Crystal record: Ni6InSb (P-6m2)

Ni6InSb was derived from Ni3In (P63/mmc) by replacing 50% of the In by Sb in an ordered pattern.

Our DFT code relaxed the cell in r2SCAN, with our DFT code's soft PAW datasets, plane waves to 500 eV, Gaussian smearing of 0.1 eV. A copy was also relaxed with the hybrid HSE06 (our DFT code), PBEsol (our DFT code) and the machine-learned potential MACE-MPA-0.

Computing times, on virtual CPUs of a shared AMD EPYC server
Method | k-points | One run
r2SCAN (our DFT code) | 9×9×10 | 2 min on 1 CPU
PBEsol (our DFT code) | 9×9×10 | 65 s on 1 CPU
r2SCAN-L (VASP) | 9×9×10 | not given
r2SCAN (our DFT code, second run) | 9×9×10 | 2.6 min on 1 CPU
HSE06 (our DFT code) | 7×7×8 | 51 s on 8 CPUs
MACE-MPA-0 | n/a | under 1 s on 1 CPU
PBEsol+DMFT (w2dynamics) | 12×12×12 | not given
One run is the wall time to compute the 8-atom cell from scratch, at fixed geometry with those k-points, plus any analysis of its bands, orbitals and charges, which differs between methods. DMFT's k-points and times are for primitive cells, which can have fewer atoms, and one run covers its bands and all the iterations of its loop.

The properties listed below are for a state with no moment on Ni. HSE06 tends to make a metal's bands too wide and its moments too large, so a GGA is often nearer to measurement. The density of states is a broadened average over interpolated bands, and can be 20% or more from the value at the Fermi level itself.

The crystal is hexagonal (P-6m2). Its primitive cell in extended XYZ format, in Å:
8
Lattice="5.2462 0 0 -2.6231 4.5433 0 0 0 4.2054" pbc="T T T"
Ni 2.623 3.104 3.154
Ni 0 1.458 1.051
Ni -1.361 3.814 1.051
Ni 4 0.72 3.154
Ni 1.246 0.72 3.154
Ni 1.361 3.814 1.051
Sb 0 3.029 3.154
In 2.623 1.514 1.051

Property | r2SCAN | HSE06 | PBEsol | MACE-MPA-0
Formation energy (eV/atom) | −0.087 | −0.111 | −0.152 | −0.114
Volume per atom (Å³) | 12.53 | 12.47 | 12.41 | 12.92
Bulk modulus (GPa) | n/a | 180 | 187 | 159
Density of states within 0.4 eV of E_F (states/eV per atom) | 0.86 | 0.42 | 0.89 | n/a
Shear modulus (GPa) | n/a | 69 | 72 | 63
Debye temperature from elasticity (K) | n/a | 381 | 391 | 367

It has no band gap in r2SCAN, and the states at the Fermi level are mainly Ni d. It has none in HSE06 either. Dynamical mean-field theory (PBEsol+DMFT in w2dynamics; U = 8.5 eV and J = 0.93 eV on Ni d; a static U of 2 eV on Sb p) describes the paramagnet at 600 K. Such results depend on U and J, and some true Mott insulators stay metals. The paramagnet is a Fermi liquid. It has a mass enhancement of 1.6 and no large unscreened d moment.

At 0 K, r2SCAN finds no imaginary vibration at the zone centre. Its r2SCAN energy of mixing from Ni3In and Ni3Sb in the P63/mmc structure is −18 meV/atom.